Relaxed structures: SiC

The amount of N in SiC was varied, by putting it in place of one C atom in cells of 54, 32 and 16 atoms. In each cell the atoms and the lattice relaxed.

N substituting for C in SiC (F-43m), 3.7% N, spin-polarized, relaxed in PBEsol (VASP):
{"group": "F-43m", "cell": {"a": 13.054}, "sites": [["C", "16e", 0.1666, 0.1666, 0.3334], ["C", "16e", 0.1667, 0.1667, 0.6667], ["C", "24f", 0, 0, 0.3334], ["C", "48h", 0.0004, 0.166, 0.834], ["N", "4a", 0, 0, 0], ["Si", "4d", 0.25, 0.25, 0.75], ["Si", "16e", 0.0832, 0.0832, 0.4168], ["Si", "16e", 0.0845, 0.0845, 0.0845], ["Si", "24g", 0.0838, 0.25, 0.25], ["Si", "48h", 0.0833, 0.0833, 0.7494]]}

N substituting for C in SiC (F-43m), 6.25% N, relaxed in PBEsol (VASP):
{"group": "I-43m", "cell": {"a": 8.693}, "sites": [["C", "6b", 0, 0, 0.5], ["C", "24g", 0.0006, 0.2488, 0.7512], ["N", "2a", 0, 0, 0], ["Si", "8c", 0.1266, 0.1266, 0.1266], ["Si", "24g", 0.1248, 0.3746, 0.3746]]}

N substituting for C in SiC (F-43m), 12.5% N, relaxed in PBEsol (VASP):
{"group": "F-43m", "cell": {"a": 8.675}, "sites": [["C", "4b", 0, 0, 0.5], ["C", "24g", 0.001, 0.25, 0.75], ["N", "4a", 0, 0, 0], ["Si", "16e", 0.1247, 0.1247, 0.6247], ["Si", "16e", 0.1275, 0.1275, 0.1275]]}
